Relaxed structures from a DFT study of interstitial Ru in AlSb (F-43m)

They can include metastable forms and reference structures, such as a clean host or a free molecule. Learned potentials proposed many of the starting structures, and made any amorphous part.

A periodic cell (Al27RuSb27, charge +2), relaxed in r2SCAN+rVV10:
55
Lattice="9.2372 0 -9.2372 0 9.2372 -9.2372 9.2372 9.2372 0" pbc="T T T"
Sb 10.752 10.785 -16.94
Sb 13.879 13.843 -16.882
Sb 16.932 16.972 -16.936
Al 9.223 6.212 -15.414
Al 12.287 9.278 -15.404
Sb 16.885 13.848 -13.88
Sb 13.84 16.926 -13.85
Sb 10.78 7.708 -13.843
Sb 7.687 10.791 -13.83
Sb 13.853 10.855 -13.844
Sb 10.801 13.854 -13.823
Ru 13.855 13.904 -13.832
Al 9.222 3.08 -12.287
Al 6.146 6.176 -12.304
Al 12.316 6.16 -12.313
Al 9.218 9.229 -12.322
Al 15.411 9.271 -12.278
Al 12.257 12.29 -12.263
Sb 10.774 4.635 -10.772
Sb 7.685 7.686 -10.769
Sb 13.845 7.706 -10.776
Sb 4.627 10.791 -10.761
Sb 16.938 10.792 -10.751
Sb 13.808 13.848 -10.802
Sb 7.687 13.856 -10.761
Sb 10.754 16.968 -10.758
Sb 10.741 10.742 -10.749
Al 9.225 0.017 -9.23
Al 6.163 3.079 -9.23
Al 12.29 3.077 -9.221
Al 9.225 6.142 -9.226
Al 3.04 6.214 -9.229
Al 15.413 6.203 -9.22
Al 6.137 9.229 -9.23
Al 12.318 9.232 -9.223
Al 9.23 12.321 -9.228
Sb 7.679 4.633 -7.679
Sb 4.61 7.708 -7.672
Sb 10.766 7.688 -7.693
Sb 7.721 10.734 -7.714
Sb 13.823 10.794 -7.689
Sb 10.762 13.862 -7.692
Al 6.172 0.024 -6.175
Al 9.231 3.074 -6.166
Al 12.302 6.177 -6.155
Al 6.205 12.279 -6.197
Al 3.068 3.101 -6.143
Al 6.136 6.156 -6.138
Al 9.239 9.223 -6.131
Sb 4.606 4.625 -4.607
Sb 7.673 7.704 -4.609
Sb 10.764 10.791 -4.624
Al 6.142 3.097 -3.072
Al 3.045 0.022 -3.038
Al 9.228 6.202 -3.037

A periodic cell (Al27RuSb27, charge +4, atomic moments summing to 1.3 μB), relaxed in r2SCAN+rVV10:
55
Lattice="9.2372 0 -9.2372 0 9.2372 -9.2372 9.2372 9.2372 0" pbc="T T T"
Sb 10.904 10.721 -16.977
Sb 16.964 16.815 -16.968
Sb 13.857 13.839 -16.89
Al 12.371 15.406 -15.357
Al 9.252 6.14 -15.33
Sb 7.73 10.778 -13.861
Sb 13.864 10.784 -13.868
Sb 16.882 13.844 -13.86
Sb 13.849 17.157 -13.852
Sb 10.773 7.684 -13.833
Sb 10.593 13.805 -13.82
Ru 12.824 14.899 -12.815
Al 15.356 15.408 -12.367
Al 9.254 3.151 -12.339
Al 9.233 9.237 -12.313
Al 12.333 12.311 -12.328
Sb 11.244 16.458 -11.243
Sb 16.976 10.718 -10.909
Sb 10.774 4.637 -10.78
Sb 7.66 7.67 -10.796
Sb 13.835 7.682 -10.777
Sb 10.78 10.768 -10.772
Sb 4.662 10.833 -10.735
Sb 7.654 13.816 -10.732
Sb 13.819 13.805 -10.585
Al 12.332 3.148 -9.259
Al 15.329 6.137 -9.254
Al 9.252 6.2 -9.252
Al 6.303 2.981 -9.237
Al 6.159 9.241 -9.246
Al 12.321 9.234 -9.23
Al 9.243 12.322 -9.236
Al 9.041 0.195 -9.042
Al 3.073 6.16 -9.047
Sb 7.732 4.613 -7.727
Sb 4.67 7.708 -7.652
Sb 10.798 7.669 -7.661
Sb 7.726 10.736 -7.723
Sb 13.862 10.776 -7.724
Sb 10.735 13.818 -7.645
Al 6.286 0.047 -6.279
Al 9.243 2.983 -6.296
Al 3.114 3.096 -6.159
Al 6.172 6.117 -6.163
Al 9.252 9.242 -6.157
Al 6.186 12.285 -6.189
Al 3.104 9.201 -6.105
Sb 7.664 7.708 -4.663
Sb 10.738 10.837 -4.661
Sb 4.629 4.609 -4.615
Al 3.057 0.211 -3.056
Al 6.168 3.091 -3.104
Al 3.085 6.16 -3.087
Al 9.056 6.157 -3.069
Al 6.103 9.199 -3.109

A periodic cell (Al27RuSb27, atomic moments summing to 1.7 μB), relaxed in r2SCAN+rVV10:
55
Lattice="9.2372 0 -9.2372 0 9.2372 -9.2372 9.2372 9.2372 0" pbc="T T T"
Sb 10.78 10.778 -16.935
Sb 13.864 13.858 -16.944
Sb 16.934 16.95 -16.941
Al 9.254 12.315 -15.393
Al 15.382 12.315 -15.393
Al 12.35 15.379 -15.375
Al 18.457 15.401 -15.408
Sb 10.77 7.693 -13.862
Sb 7.708 10.78 -13.852
Sb 13.86 10.769 -13.856
Sb 16.922 13.857 -13.864
Sb 13.856 16.956 -13.857
Sb 10.792 13.863 -13.845
Ru 13.856 13.879 -13.845
Al 9.234 9.225 -12.312
Al 6.163 12.318 -12.317
Al 12.334 12.316 -12.32
Al 18.461 12.31 -12.318
Al 9.255 15.403 -12.302
Al 15.361 15.377 -12.339
Sb 10.772 4.614 -10.783
Sb 7.68 7.674 -10.795
Sb 13.855 7.691 -10.78
Sb 4.625 10.778 -10.777
Sb 10.787 10.772 -10.787
Sb 16.933 10.777 -10.775
Sb 7.71 13.854 -10.775
Sb 13.849 13.86 -10.766
Sb 10.778 16.953 -10.77
Al 9.238 0.009 -9.235
Al 6.164 3.073 -9.235
Al 9.237 6.159 -9.239
Al 6.158 9.222 -9.242
Al 12.316 9.226 -9.236
Al 9.238 12.299 -9.238
Al 6.173 15.401 -9.238
Al 12.3 15.402 -9.236
Sb 7.704 4.615 -7.693
Sb 4.618 7.691 -7.694
Sb 10.794 7.675 -7.685
Sb 7.687 10.77 -7.694
Sb 13.849 10.78 -7.7
Sb 10.764 13.854 -7.701
Al 6.168 0.011 -6.166
Al 6.162 6.153 -6.154
Al 3.072 9.233 -6.164
Al 9.24 9.224 -6.165
Al 12.311 12.318 -6.159
Sb 4.618 4.617 -4.619
Sb 7.705 7.693 -4.614
Sb 10.767 10.778 -4.625
Al 3.07 0.01 -3.074
Al 3.075 6.153 -3.084
Al 6.168 9.232 -3.071
Al 3.074 3.072 -0.003

A periodic cell (Al27RuSb27, charge -2), relaxed in r2SCAN+rVV10:
55
Lattice="9.2372 0 -9.2372 0 9.2372 -9.2372 9.2372 9.2372 0" pbc="T T T"
Sb 10.84 10.699 -17.003
Sb 13.873 13.86 -17
Sb 17.031 16.858 -17.033
Al 9.25 12.195 -15.488
Al 15.506 18.406 -15.505
Al 12.351 15.359 -15.396
Al 14.42 13.269 -14.431
Sb 10.646 13.804 -13.982
Sb 10.804 7.661 -13.892
Sb 7.73 10.708 -13.898
Sb 17 13.825 -13.91
Sb 13.933 17.042 -13.929
Sb 13.804 10.729 -13.795
Ru 13.034 14.643 -13.038
Al 15.406 15.34 -12.381
Al 9.276 9.201 -12.312
Al 6.198 12.268 -12.347
Al 12.312 12.348 -12.299
Sb 10.9 16.833 -10.893
Sb 10.793 4.586 -10.802
Sb 7.687 7.673 -10.818
Sb 13.889 7.66 -10.808
Sb 4.678 10.746 -10.773
Sb 17.009 10.691 -10.842
Sb 10.772 10.791 -10.77
Sb 7.754 13.802 -10.808
Sb 14.001 13.818 -10.648
Al 9.256 6.162 -9.268
Al 12.311 9.198 -9.275
Al 15.488 12.186 -9.257
Al 3.13 12.301 -9.266
Al 6.192 15.331 -9.295
Al 9.352 18.377 -9.346
Al 3.172 6.118 -9.224
Al 6.315 9.288 -9.186
Al 9.178 12.199 -9.172
Sb 10.819 13.804 -7.756
Sb 7.733 4.56 -7.74
Sb 4.694 7.704 -7.719
Sb 10.796 7.68 -7.696
Sb 13.899 10.704 -7.733
Sb 7.534 10.956 -7.527
Al 9.186 9.29 -6.304
Al 6.193 6.11 -6.191
Al 3.139 9.202 -6.166
Al 12.35 12.264 -6.198
Al 9.297 15.329 -6.199
Sb 4.65 4.57 -4.651
Sb 7.727 7.696 -4.689
Sb 10.784 10.738 -4.673
Al 9.228 6.116 -3.158
Al 3.153 0.032 -3.142
Al 3.105 6.116 -3.109
Al 6.171 9.195 -3.138
Al 9.267 12.294 -3.137

A periodic cell (Al27RuSb27, charge -4), relaxed in r2SCAN+rVV10:
55
Lattice="9.2372 0 -9.2372 0 9.2372 -9.2372 9.2372 9.2372 0" pbc="T T T"
Sb 13.932 13.817 -17.058
Sb 10.821 10.738 -16.968
Sb 16.988 16.887 -16.988
Al 9.285 12.278 -15.422
Al 12.453 15.279 -15.388
Al 15.446 18.415 -15.446
Al 14.474 13.218 -14.49
Sb 17.058 13.778 -13.971
Sb 10.794 7.676 -13.889
Sb 7.735 10.734 -13.908
Sb 10.635 13.885 -13.892
Sb 13.892 17.09 -13.89
Sb 13.851 10.683 -13.837
Ru 13.15 14.58 -13.142
Al 15.406 15.27 -12.481
Al 12.405 12.375 -12.38
Al 9.267 9.219 -12.306
Al 6.184 12.25 -12.342
Al 12.357 18.449 -12.346
Sb 7.67 7.629 -10.874
Sb 10.792 4.574 -10.798
Sb 13.882 7.678 -10.791
Sb 4.649 10.719 -10.78
Sb 16.967 10.734 -10.823
Sb 10.82 10.821 -10.814
Sb 7.728 13.803 -10.798
Sb 10.83 16.85 -10.832
Sb 13.925 13.911 -10.629
Al 9.255 6.171 -9.268
Al 12.298 9.212 -9.259
Al 3.136 12.281 -9.266
Al 15.414 12.268 -9.288
Al 6.197 15.344 -9.302
Al 9.292 18.402 -9.298
Al 3.127 6.135 -9.186
Al 6.306 9.248 -9.227
Al 9.211 12.194 -9.205
Sb 7.735 4.562 -7.742
Sb 10.85 7.628 -7.671
Sb 4.675 7.719 -7.718
Sb 13.901 10.728 -7.734
Sb 10.809 13.805 -7.731
Sb 7.598 10.885 -7.587
Al 9.225 9.246 -6.293
Al 6.192 6.12 -6.199
Al 3.133 9.207 -6.166
Al 12.343 12.248 -6.18
Al 9.301 15.34 -6.202
Sb 7.716 7.707 -4.673
Sb 4.645 4.578 -4.646
Sb 10.789 10.712 -4.64
Al 3.099 6.126 -3.101
Al 9.178 6.132 -3.117
Al 6.169 9.193 -3.128
Al 9.265 12.278 -3.14

A periodic cell (Al27RuSb27, charge -3, atomic moments summing to 0.4 μB), relaxed in r2SCAN+rVV10:
55
Lattice="9.2372 0 -9.2372 0 9.2372 -9.2372 9.2372 9.2372 0" pbc="T T T"
Sb 10.827 10.721 -16.986
Sb 13.907 13.833 -17.026
Sb 17.005 16.87 -17.008
Al 9.268 12.239 -15.454
Al 15.475 18.409 -15.472
Al 12.404 15.313 -15.389
Al 14.443 13.245 -14.455
Sb 10.797 7.669 -13.892
Sb 7.733 10.721 -13.902
Sb 10.639 13.843 -13.933
Sb 17.029 13.798 -13.945
Sb 13.91 17.07 -13.908
Sb 13.833 10.703 -13.821
Ru 13.091 14.622 -13.086
Al 3.131 9.24 -12.359
Al 15.405 15.301 -12.434
Al 9.273 9.211 -12.307
Al 6.191 12.261 -12.343
Al 12.367 12.363 -12.345
Sb 10.86 16.842 -10.859
Sb 10.791 4.58 -10.799
Sb 7.677 7.647 -10.849
Sb 13.887 7.668 -10.801
Sb 4.663 10.732 -10.777
Sb 16.987 10.716 -10.829
Sb 10.802 10.808 -10.796
Sb 7.741 13.805 -10.803
Sb 13.964 13.865 -10.635
Al 9.256 6.17 -9.267
Al 12.305 9.204 -9.268
Al 15.451 12.229 -9.27
Al 3.133 12.294 -9.266
Al 6.192 15.334 -9.299
Al 9.316 18.389 -9.318
Al 3.149 6.128 -9.209
Al 6.312 9.266 -9.21
Al 9.198 12.197 -9.194
Sb 7.735 4.563 -7.741
Sb 4.683 7.711 -7.72
Sb 10.829 7.65 -7.681
Sb 13.9 10.714 -7.732
Sb 10.814 13.806 -7.746
Sb 7.572 10.917 -7.563
Al 9.209 9.266 -6.3
Al 6.191 6.116 -6.195
Al 3.134 9.206 -6.167
Al 12.346 12.259 -6.191
Al 9.299 15.331 -6.201
Sb 7.721 7.701 -4.681
Sb 10.787 10.727 -4.659
Sb 4.646 4.575 -4.647
Al 3.099 6.122 -3.104
Al 9.204 6.125 -3.138
Al 6.172 9.194 -3.132
Al 9.265 12.288 -3.139

A periodic cell (Al27RuSb27, charge -1, atomic moments summing to 0.9 μB), relaxed in r2SCAN+rVV10:
55
Lattice="9.2372 0 -9.2372 0 9.2372 -9.2372 9.2372 9.2372 0" pbc="T T T"
Al 12.323 12.393 -18.399
Al 15.429 15.389 -18.401
Sb 10.798 10.788 -16.917
Sb 16.917 17.026 -16.917
Sb 13.921 13.841 -16.841
Al 9.321 12.394 -15.388
Al 18.388 15.383 -15.422
Al 12.684 15.411 -15.04
Sb 10.728 7.64 -13.868
Sb 13.858 10.584 -13.855
Ru 13.859 13.518 -13.852
Sb 16.825 13.838 -13.913
Sb 13.854 17.45 -13.858
Sb 7.787 10.884 -13.825
Sb 10.886 13.841 -13.795
Al 15.024 15.411 -12.676
Al 12.303 6.145 -12.305
Al 9.162 9.149 -12.312
Al 12.31 12.135 -12.303
Al 18.394 12.395 -12.322
Al 9.325 15.388 -12.289
Sb 7.548 7.534 -10.926
Sb 13.796 13.838 -10.871
Sb 10.755 4.627 -10.756
Sb 10.748 10.644 -10.754
Sb 16.918 10.791 -10.792
Sb 10.798 17.027 -10.792
Sb 13.867 7.644 -10.736
Sb 4.653 10.882 -10.69
Sb 7.75 13.882 -10.734
Al 6.153 3.156 -9.309
Al 6.162 9.149 -9.311
Al 12.285 15.384 -9.311
Al 9.239 0.047 -9.236
Al 9.236 6.24 -9.24
Al 12.312 9.152 -9.168
Al 9.236 12.241 -9.239
Sb 13.821 10.882 -7.785
Sb 7.723 4.628 -7.717
Sb 4.607 7.642 -7.74
Sb 7.722 10.643 -7.726
Sb 10.724 13.877 -7.742
Sb 10.921 7.54 -7.558
Al 6.225 0.269 -6.226
Al 3.052 3.136 -6.183
Al 6.173 6.146 -6.17
Al 3.046 9.149 -6.188
Al 9.312 9.152 -6.165
Al 6.165 12.135 -6.172
Sb 10.686 10.884 -4.651
Sb 4.62 4.628 -4.619
Sb 7.747 7.643 -4.608
Al 6.187 3.136 -3.053
Al 3.011 0.269 -3.013
Al 6.196 9.152 -3.046

A periodic cell (Al27RuSb27, charge +1, atomic moments summing to 0.9 μB), relaxed in r2SCAN+rVV10:
55
Lattice="9.2372 0 -9.2372 0 9.2372 -9.2372 9.2372 9.2372 0" pbc="T T T"
Al 15.418 15.419 -18.428
Sb 10.784 10.763 -16.92
Sb 13.88 13.848 -16.856
Sb 16.912 17.002 -16.922
Al 9.299 12.342 -15.393
Al 18.399 15.418 -15.415
Al 12.383 15.474 -15.33
Sb 16.818 13.848 -13.885
Sb 10.728 7.657 -13.843
Sb 13.846 10.663 -13.847
Sb 7.734 10.844 -13.83
Sb 10.875 13.854 -13.805
Ru 13.848 13.902 -13.841
Sb 13.843 17.108 -13.843
Al 15.304 15.47 -12.362
Al 12.291 6.138 -12.305
Al 9.214 9.23 -12.314
Al 12.339 12.221 -12.316
Al 18.394 12.338 -12.294
Al 9.292 15.421 -12.273
Sb 10.743 4.615 -10.765
Sb 7.662 7.681 -10.79
Sb 13.838 7.657 -10.752
Sb 10.762 10.744 -10.759
Sb 16.907 10.764 -10.768
Sb 13.81 13.848 -10.831
Sb 7.717 13.875 -10.751
Sb 10.782 17.002 -10.765
Sb 4.632 10.841 -10.74
Al 6.165 3.102 -9.256
Al 12.275 15.419 -9.258
Al 9.228 0.028 -9.226
Al 12.289 3.102 -9.193
Al 9.226 6.173 -9.228
Al 6.131 9.224 -9.241
Al 12.323 9.227 -9.22
Al 9.223 12.293 -9.226
Sb 7.711 4.617 -7.687
Sb 4.618 7.658 -7.702
Sb 10.792 7.684 -7.674
Sb 7.686 10.739 -7.696
Sb 13.818 10.84 -7.714
Sb 10.736 13.872 -7.704
Al 6.182 0.124 -6.176
Al 3.034 9.165 -6.174
Al 3.053 3.123 -6.149
Al 6.164 6.14 -6.147
Al 9.24 9.226 -6.145
Al 6.118 12.219 -6.138
Sb 4.609 4.631 -4.608
Sb 7.724 7.661 -4.61
Sb 10.716 10.842 -4.628
Al 6.163 3.123 -3.066
Al 3.03 0.126 -3.039
Al 6.182 9.168 -3.041

A periodic cell (Al27RuSb27, charge +3, atomic moments summing to 0.8 μB), relaxed in r2SCAN+rVV10:
55
Lattice="9.2372 0 -9.2372 0 9.2372 -9.2372 9.2372 9.2372 0" pbc="T T T"
Sb 10.901 10.716 -16.974
Sb 16.968 16.807 -16.972
Sb 13.845 13.836 -16.886
Al 12.368 15.409 -15.363
Al 9.253 6.131 -15.319
Sb 7.736 10.777 -13.857
Sb 13.854 10.786 -13.868
Sb 13.86 17.156 -13.868
Sb 10.773 7.684 -13.822
Sb 10.593 13.803 -13.815
Sb 16.877 13.842 -13.847
Ru 12.831 14.9 -12.827
Al 15.356 15.407 -12.359
Al 9.259 3.139 -12.339
Al 9.24 9.226 -12.306
Al 12.336 12.307 -12.329
Sb 11.266 16.457 -11.262
Sb 16.969 10.715 -10.909
Sb 10.771 4.635 -10.775
Sb 7.655 7.681 -10.784
Sb 13.824 7.684 -10.776
Sb 10.77 10.786 -10.764
Sb 4.669 10.841 -10.738
Sb 7.654 13.828 -10.735
Sb 13.814 13.794 -10.586
Al 12.332 3.135 -9.265
Al 15.319 6.13 -9.256
Al 9.255 6.188 -9.255
Al 6.306 2.982 -9.235
Al 6.165 9.242 -9.241
Al 12.313 9.226 -9.237
Al 9.242 12.326 -9.234
Al 9.037 0.198 -9.04
Al 3.084 6.163 -9.05
Sb 7.728 4.621 -7.721
Sb 4.673 7.72 -7.651
Sb 10.787 7.68 -7.657
Sb 7.723 10.759 -7.717
Sb 13.861 10.774 -7.729
Sb 10.739 13.828 -7.643
Al 6.295 0.051 -6.286
Al 9.246 2.983 -6.297
Al 3.121 3.094 -6.159
Al 6.17 6.115 -6.159
Al 9.247 9.241 -6.161
Al 6.181 12.28 -6.183
Al 3.1 9.182 -6.101
Sb 7.659 7.723 -4.663
Sb 10.74 10.842 -4.665
Sb 4.63 4.622 -4.615
Al 3.078 0.217 -3.075
Al 6.171 3.091 -3.111
Al 3.08 6.139 -3.081
Al 9.06 6.165 -3.078
Al 6.091 9.187 -3.108

A periodic cell (Al27RuSb27, charge +1, atomic moments summing to 0.9 μB), relaxed in r2SCAN+rVV10:
55
Lattice="9.2372 0 -9.2372 0 9.2372 -9.2372 9.2372 9.2372 0" pbc="T T T"
Sb 10.797 10.732 -16.899
Sb 13.858 13.836 -16.928
Sb 16.941 16.923 -16.92
Al 6.19 9.236 -15.38
Al 9.286 12.306 -15.374
Al 15.413 12.348 -15.373
Al 12.357 15.413 -15.416
Al 9.244 6.171 -15.342
Al 12.369 9.253 -15.333
Sb 10.778 13.918 -13.868
Sb 10.846 7.671 -13.763
Sb 7.755 10.753 -13.834
Sb 13.862 10.844 -13.834
Sb 16.973 13.841 -13.827
Sb 13.9 16.931 -13.844
Al 6.239 6.177 -12.308
Al 3.112 9.214 -12.306
Al 15.352 9.256 -12.331
Al 6.209 12.287 -12.293
Al 12.365 12.435 -12.325
Al 9.327 9.311 -12.239
Sb 10.816 4.5 -10.781
Sb 13.772 7.662 -10.822
Sb 4.675 10.732 -10.77
Sb 16.926 10.728 -10.762
Sb 10.798 10.949 -10.752
Sb 7.677 13.913 -10.781
Sb 10.798 16.941 -10.763
Sb 7.796 7.705 -10.718
Ru 10.808 7.793 -10.725
Sb 13.915 13.918 -10.743
Al 9.303 6.075 -9.251
Al 12.276 9.318 -9.27
Al 6.18 3.072 -9.244
Al 3.112 6.198 -9.213
Al 15.352 6.172 -9.211
Al 0.013 9.216 -9.217
Al 6.223 9.261 -9.177
Al 3.131 12.238 -9.201
Al 9.222 12.434 -9.188
Sb 7.741 4.582 -7.698
Sb 4.664 7.706 -7.656
Sb 10.763 7.696 -7.735
Sb 7.722 10.845 -7.679
Sb 13.88 10.75 -7.715
Sb 10.823 13.909 -7.651
Al 6.2 6.126 -6.162
Al 9.218 9.263 -6.175
Al 12.329 12.282 -6.175
Sb 4.676 4.543 -4.647
Sb 7.686 7.709 -4.62
Sb 10.809 10.735 -4.628
Al 3.112 6.012 -3.099
Al 9.243 6.197 -3.07
Al 9.231 12.237 -3.091

A periodic cell (Al27RuSb27, charge -1, atomic moments summing to 0.9 μB), relaxed in r2SCAN+rVV10:
55
Lattice="9.2372 0 -9.2372 0 9.2372 -9.2372 9.2372 9.2372 0" pbc="T T T"
Al 9.243 9.258 -18.431
Al 15.356 15.334 -18.429
Sb 10.781 10.859 -16.965
Sb 13.792 13.768 -16.964
Sb 16.914 16.923 -16.942
Al 12.612 9.617 -15.42
Al 15.06 11.979 -15.388
Al 9.199 6.169 -15.337
Sb 10.853 7.843 -14.033
Sb 16.765 13.727 -14.032
Sb 7.679 10.78 -13.917
Sb 13.79 16.893 -13.924
Sb 10.737 13.842 -13.798
Sb 13.804 10.811 -13.396
Al 12.233 6.237 -12.408
Al 9.274 9.243 -12.409
Al 18.375 12.344 -12.406
Al 15.371 15.342 -12.418
Al 15.399 9.184 -12.116
Al 12.21 12.4 -12.083
Sb 4.562 10.801 -10.975
Sb 10.719 4.64 -10.888
Sb 7.693 7.678 -10.92
Sb 7.643 13.859 -10.794
Sb 10.743 16.978 -10.79
Sb 13.791 7.617 -10.711
Sb 10.666 10.77 -10.697
Sb 16.95 10.821 -10.716
Sb 13.844 13.967 -10.703
Al 6.164 9.265 -9.437
Al 9.196 6.164 -9.311
Al 6.128 3.119 -9.21
Al 3.063 6.284 -9.191
Al 12.264 9.219 -9.215
Al 9.159 12.354 -9.194
Ru 4.691 10.802 -8.05
Sb 7.61 10.766 -7.758
Sb 7.669 4.686 -7.688
Sb 10.713 7.662 -7.701
Sb 4.66 7.838 -7.743
Sb 13.808 10.792 -7.704
Sb 10.737 13.928 -7.711
Al 9.22 3.115 -6.178
Al 12.249 6.072 -6.187
Al 6.125 6.263 -6.174
Al 9.146 9.242 -6.208
Al 15.351 9.222 -6.188
Al 12.269 12.361 -6.186
Sb 4.583 4.687 -4.667
Sb 10.702 10.793 -4.695
Sb 7.65 7.753 -4.576
Al 6.138 3.116 -3.171
Al 12.242 9.226 -3.183
Al 9.192 6.181 -3.065
Al 3.045 3.092 -0.145

A periodic cell (Al64RuSb64, charge +2), relaxed in r2SCAN+rVV10:
129
Lattice="-12.3163 0 12.3163 0 12.3163 12.3163 -12.3163 12.3163 0" pbc="T T T"
Al -0.02 0.032 0.022
Al -3.062 3.074 0.019
Al -3.06 0.032 3.062
Al -6.154 3.093 3.083
Al -0.015 3.073 3.064
Al -9.234 6.176 3.087
Al -3.082 6.16 3.085
Al -6.161 9.247 3.091
Al -12.313 9.252 3.083
Al -9.243 12.324 3.083
Sb -4.623 4.631 4.626
Sb -7.697 7.71 4.625
Sb -10.772 10.784 4.624
Sb -13.855 13.868 4.626
Al -6.131 0.006 6.133
Al -15.4 9.277 6.133
Al -9.232 3.101 6.164
Al -3.08 3.091 6.156
Al -12.309 6.175 6.163
Al -6.158 6.173 6.163
Al -9.233 9.247 6.162
Al -3.088 9.247 6.165
Al -12.313 12.324 6.153
Al -6.162 12.322 6.166
Sb -7.695 4.636 7.7
Sb -10.771 7.71 7.699
Sb -4.621 7.711 7.702
Sb -13.858 10.782 7.705
Sb -7.696 10.785 7.701
Sb -16.942 13.864 7.707
Sb -10.768 13.87 7.702
Sb -13.852 16.952 7.706
Al -12.312 3.091 9.242
Al -6.16 3.1 9.237
Al -9.233 6.172 9.237
Al -3.084 6.175 9.236
Al -12.305 9.246 9.235
Al -6.157 9.25 9.239
Al -15.395 12.326 9.233
Al -9.231 12.322 9.235
Al -3.08 12.325 9.246
Al -12.333 15.384 9.233
Al -9.263 0.006 9.268
Al -15.403 6.145 9.264
Al -18.457 9.262 9.255
Al -9.278 18.444 9.278
Sb -10.77 4.63 10.773
Sb -13.855 7.713 10.77
Sb -7.694 7.71 10.774
Sb -16.924 10.781 10.787
Sb -10.774 10.791 10.778
Sb -4.617 10.785 10.779
Sb -20.004 13.863 10.771
Sb -13.866 13.856 10.787
Sb -7.699 13.871 10.773
Sb -16.933 16.949 10.779
Sb -10.799 16.908 10.798
Sb -13.848 20.02 10.773
Al -9.238 3.091 12.316
Al -18.449 6.146 12.31
Al -12.311 6.159 12.314
Al -6.159 6.174 12.312
Al -15.384 9.237 12.328
Al -9.231 9.246 12.308
Al -21.579 9.279 12.313
Al -3.078 9.251 12.318
Al -18.477 12.326 12.318
Al -12.312 12.323 12.318
Al -6.15 12.326 12.316
Al -15.395 15.411 12.316
Al -9.231 15.389 12.334
Al -12.319 18.488 12.323
Sb -16.923 13.856 13.847
Sb -13.854 4.634 13.858
Sb -16.943 7.713 13.858
Sb -10.765 7.711 13.857
Sb -20.006 10.783 13.855
Sb -13.853 10.79 13.858
Sb -7.702 10.783 13.86
Sb -23.086 13.869 13.857
Sb -10.781 13.858 13.868
Sb -4.624 13.869 13.858
Sb -13.846 16.939 13.857
Sb -20.005 16.952 13.861
Sb -7.704 16.954 13.854
Sb -16.937 20.018 13.864
Sb -10.769 20.021 13.851
Sb -13.854 23.099 13.86
Al -9.259 6.144 15.405
Al -12.325 9.233 15.386
Al -6.13 9.276 15.401
Al -15.393 12.323 15.4
Al -9.23 12.326 15.396
Al -18.478 15.383 15.378
Al -12.309 15.408 15.403
Al -15.383 18.484 15.388
Sb -13.855 7.712 16.946
Sb -16.934 10.791 16.938
Sb -10.785 10.782 16.922
Sb -20.01 13.869 16.944
Sb -13.841 13.856 16.932
Sb -7.704 13.865 16.945
Sb -23.111 16.927 16.918
Sb -16.907 16.905 16.909
Sb -10.775 16.95 16.938
Sb -13.861 20.02 16.942
Sb -16.913 23.127 16.915
Sb -19.994 20.014 16.975
Al -18.428 18.438 18.432
Al -12.308 6.144 18.452
Al -9.254 9.262 18.455
Al -12.312 12.324 18.482
Al -21.576 15.416 18.452
Al -15.375 15.386 18.482
Sb -13.852 10.784 20.01
Sb -16.939 13.871 20.012
Sb -10.766 13.863 20.008
Sb -20.011 16.993 20.015
Sb -13.857 16.953 20.01
Sb -23.055 20.02 20.029
Ru -20.01 20.048 20.02
Sb -16.972 20.015 19.998
Sb -20.016 23.071 20.014
Al -12.311 9.277 21.581
Al -18.45 15.416 21.578
Sb -13.855 13.87 23.088
Sb -16.915 16.927 23.113
Sb -20.03 20.017 23.057
Sb -23.116 23.128 23.118
